Relaxed structures: SrCrF4

In SrCrF4, one F atom in 16 was replaced by O, S or Cl. All runs used one cell of 24 atoms, in which the atoms and the lattice relaxed.

SrCrF4 (I4/mcm), spin-polarized, relaxed in HSE06:
{"group": "I4/mcm", "cell": {"a": 5.719, "c": 10.907}, "sites": [["Cr", "4d", 0, 0.5, 0], ["F", "16l", 0.1747, 0.3253, 0.3742], ["Sr", "4a", 0, 0, 0.25]]}

SrCrF4 (I4/mcm), spin-polarized, relaxed in PBEsol:
{"group": "I4/mcm", "cell": {"a": 5.688, "c": 10.738}, "sites": [["Cr", "4d", 0, 0.5, 0], ["F", "16l", 0.1731, 0.3269, 0.3732], ["Sr", "4a", 0, 0, 0.25]]}

SrCrF4 (I4/mcm), spin-polarized, relaxed in r2SCAN:
{"group": "I4/mcm", "cell": {"a": 5.695, "c": 10.843}, "sites": [["Cr", "4d", 0, 0.5, 0], ["F", "16l", 0.1746, 0.3254, 0.3738], ["Sr", "4a", 0, 0, 0.25]]}

O substituting for F in SrCrF4 (I4/mcm), 1 in 16, spin-polarized, relaxed in HSE06:
24
Lattice="-2.8076 2.9094 5.444 2.9094 -2.8076 5.444 5.6146 5.6146 0.1069" pbc="T T T"
F 1.815 0.948 1.384
F 3.874 4.789 1.469
Sr 2.77 2.846 2.658
Sr 0.068 0.027 2.812
F 3.676 0.817 3.747
F 1.033 1.888 4.111
F 1.876 4.735 4.069
F 3.842 6.7 4.204
F 4.548 3.605 4.292
F 1.759 -1.099 4.363
Cr 2.997 0.138 5.439
Cr 0.029 2.887 5.469
Cr 2.827 5.685 5.516
Cr 5.445 2.586 5.659
O 4.24 1.382 6.384
F 0.999 1.866 6.828
F 1.812 4.671 6.808
F 4.84 3.925 6.913
F 3.771 6.629 6.986
F 2.192 -0.666 7.073
Sr 2.897 2.82 8.102
Sr 0.078 0.119 8.256
F 1.939 1.084 9.555
F 3.656 4.599 9.736

O substituting for F in SrCrF4 (I4/mcm), 1 in 16, spin-polarized, relaxed in PBEsol:
24
Lattice="-2.8069 2.8934 5.3672 2.8934 -2.8069 5.3672 5.5554 5.5554 0.091" pbc="T T T"
F 1.794 0.915 1.37
F 3.827 4.727 1.442
Sr 2.737 2.817 2.604
Sr 0.058 0.009 2.789
F 3.635 0.785 3.693
F 1.013 1.878 4.049
F 1.852 4.702 3.986
F 3.788 6.638 4.134
F 4.514 3.574 4.173
F 1.764 -1.086 4.319
Cr 2.991 0.141 5.379
Cr 0.005 2.855 5.392
Cr 2.779 5.629 5.433
Cr 5.398 2.548 5.54
O 4.162 1.312 6.303
F 0.958 1.838 6.738
F 1.767 4.617 6.707
F 4.77 3.87 6.809
F 3.7 6.55 6.898
F 2.183 -0.667 6.973
Sr 2.86 2.78 7.971
Sr 0.052 0.101 8.156
F 1.921 1.057 9.416
F 3.617 4.557 9.54

O substituting for F in SrCrF4 (I4/mcm), 1 in 16, spin-polarized, relaxed in r2SCAN:
24
Lattice="-2.7901 2.9283 5.4312 2.9283 -2.7901 5.4312 5.4546 5.4546 0.1472" pbc="T T T"
F 1.746 0.9 1.365
F 3.831 4.732 1.436
Sr 2.684 2.792 2.612
Sr 0.082 0.023 2.863
F 3.461 0.602 3.667
F 1.833 4.692 4.038
F 1.04 1.866 4.141
F 4.428 3.505 4.229
F 3.757 6.616 4.284
F 1.568 -1.291 4.643
Cr 2.958 0.099 5.475
Cr 0.003 2.863 5.466
Cr 5.468 2.608 5.59
Cr 2.728 5.587 5.551
O 4.226 1.367 6.288
F 0.969 1.815 6.797
F 1.696 4.555 6.796
F 4.801 3.901 6.867
F 3.621 6.481 7.078
F 2.294 -0.565 7.215
Sr 2.861 2.753 8.043
Sr 0.093 0.151 8.294
F 1.935 1.109 9.572
F 3.574 4.497 9.66

S substituting for F in SrCrF4 (I4/mcm), 1 in 16, spin-polarized, relaxed in HSE06:
24
Lattice="-2.792 2.9896 5.4861 2.9896 -2.792 5.4861 5.769 5.769 0.2078" pbc="T T T"
F 4.23 5.152 1.305
F 1.901 1.014 1.464
Sr 0.063 0.081 2.779
Sr 2.912 2.846 2.968
F 3.439 0.549 3.7
F 1.008 1.893 4.225
F 4.812 3.845 4.197
F 3.908 6.799 4.284
F 1.936 4.827 4.391
F 1.568 -1.322 4.579
Cr 2.891 0 5.467
Cr 0.063 2.953 5.601
Cr 5.951 3.06 5.55
Cr 2.983 5.874 5.736
S 4.418 1.527 6.4
F 5.251 4.328 6.792
F 1.113 2 6.95
F 4.029 6.919 7.091
F 2.241 -0.65 7.182
F 2.055 4.945 7.179
Sr 0.18 0.162 8.265
Sr 2.945 3.011 8.454
F 1.992 1.107 9.712
F 3.944 4.911 9.683

S substituting for F in SrCrF4 (I4/mcm), 1 in 16, spin-polarized, relaxed in PBEsol:
24
Lattice="-2.7595 2.9938 5.3983 2.9938 -2.7595 5.3983 5.7053 5.7053 0.2453" pbc="T T T"
F 1.91 1.02 1.431
F 4.102 5.014 1.438
Sr 0.091 0.086 2.739
Sr 2.926 2.869 2.922
F 3.427 0.55 3.612
F 1.019 1.918 4.132
F 4.779 3.827 4.197
F 3.902 6.778 4.241
F 1.958 4.835 4.305
F 1.585 -1.292 4.498
Cr 2.887 0.011 5.357
Cr 0.092 2.969 5.498
Cr 5.877 3.001 5.551
Cr 2.976 5.852 5.657
S 4.343 1.466 6.311
F 1.137 2.027 6.83
F 5.131 4.219 6.836
F 2.21 -0.667 7.03
F 3.996 6.873 7.012
F 2.054 4.931 7.077
Sr 0.203 0.209 8.138
Sr 2.986 3.043 8.32
F 2.036 1.136 9.53
F 3.944 4.896 9.595

S substituting for F in SrCrF4 (I4/mcm), 1 in 16, spin-polarized, relaxed in r2SCAN:
24
Lattice="-2.764 2.9811 5.443 2.9811 -2.764 5.443 5.7492 5.7492 0.2272" pbc="T T T"
F 1.905 1.039 1.444
F 4.181 5.082 1.379
Sr 0.09 0.084 2.767
Sr 2.926 2.867 2.949
F 3.396 0.523 3.629
F 1.023 1.905 4.181
F 4.804 3.859 4.195
F 1.961 4.833 4.349
F 3.927 6.799 4.268
F 1.556 -1.316 4.553
Cr 2.873 0 5.406
Cr 0.091 2.964 5.553
Cr 5.92 3.048 5.553
Cr 2.999 5.871 5.701
S 4.378 1.505 6.326
F 5.19 4.289 6.822
F 1.148 2.013 6.887
F 2.219 -0.653 7.114
F 2.071 4.944 7.136
F 4.037 6.91 7.055
Sr 0.193 0.198 8.21
Sr 2.976 3.035 8.392
F 2.013 1.132 9.624
F 3.967 4.913 9.638

Cl substituting for F in SrCrF4 (I4/mcm), 1 in 16, spin-polarized, relaxed in HSE06:
24
Lattice="-2.8102 3.0038 5.5079 3.0038 -2.8102 5.5079 5.815 5.815 0.2025" pbc="T T T"
F 1.963 1.038 1.472
F 4.039 4.899 1.616
Sr 0.056 0.065 2.73
Sr 3.067 2.96 2.998
F 3.75 0.843 3.898
F 1.794 -1.113 4.084
F 1.058 1.944 4.211
F 3.982 6.889 4.241
F 1.984 4.891 4.343
F 4.879 3.968 4.353
Cr 2.838 -0.069 5.345
Cr 0.093 3 5.599
Cr 5.989 3.082 5.75
Cr 3.035 5.942 5.677
Cl 4.161 1.254 6.702
F 1.959 -0.948 6.837
F 1.135 2.06 6.98
F 4.08 6.987 7.003
F 4.996 4.136 7.124
F 2.104 5.011 7.132
Sr 0.162 0.153 8.238
Sr 3.057 3.164 8.506
F 2.041 1.155 9.719
F 4.064 4.976 9.861

Cl substituting for F in SrCrF4 (I4/mcm), 1 in 16, spin-polarized, relaxed in PBEsol:
24
Lattice="-2.7908 2.981 5.4147 2.981 -2.7908 5.4147 5.7759 5.7759 0.1969" pbc="T T T"
F 1.962 1.041 1.449
F 4 4.871 1.602
Sr 0.059 0.063 2.691
Sr 3.037 2.941 2.948
F 3.69 0.804 3.794
F 1.773 -1.113 4.021
F 1.041 1.945 4.12
F 3.954 6.84 4.168
F 4.852 3.934 4.272
F 1.983 4.869 4.252
Cr 2.814 -0.072 5.265
Cr 0.1 2.986 5.501
Cr 3.015 5.901 5.583
Cr 5.935 3.049 5.656
Cl 4.145 1.259 6.537
F 1.961 -0.925 6.763
F 1.136 2.057 6.864
F 4.04 6.926 6.905
F 4.966 4.095 7.017
F 2.091 4.977 7.019
Sr 0.158 0.154 8.106
Sr 3.036 3.132 8.363
F 2.04 1.136 9.535
F 4.03 4.947 9.686

Cl substituting for F in SrCrF4 (I4/mcm), 1 in 16, spin-polarized, relaxed in r2SCAN:
24
Lattice="-2.7952 2.9884 5.4665 2.9884 -2.7952 5.4665 5.792 5.792 0.2014" pbc="T T T"
F 1.967 1.052 1.47
F 4.024 4.879 1.611
Sr 0.06 0.066 2.716
Sr 3.047 2.95 2.978
F 3.694 0.802 3.827
F 1.762 -1.13 4.064
F 1.05 1.935 4.176
F 3.97 6.862 4.208
F 4.86 3.959 4.318
F 1.98 4.872 4.306
Cr 2.813 -0.079 5.303
Cr 0.101 2.992 5.563
Cr 3.028 5.92 5.638
Cr 5.973 3.081 5.708
Cl 4.154 1.263 6.602
F 1.951 -0.941 6.808
F 1.149 2.064 6.937
F 4.072 6.964 6.958
F 4.975 4.121 7.078
F 2.102 4.994 7.089
Sr 0.162 0.157 8.182
Sr 3.047 3.144 8.445
F 2.032 1.146 9.643
F 4.056 4.957 9.784
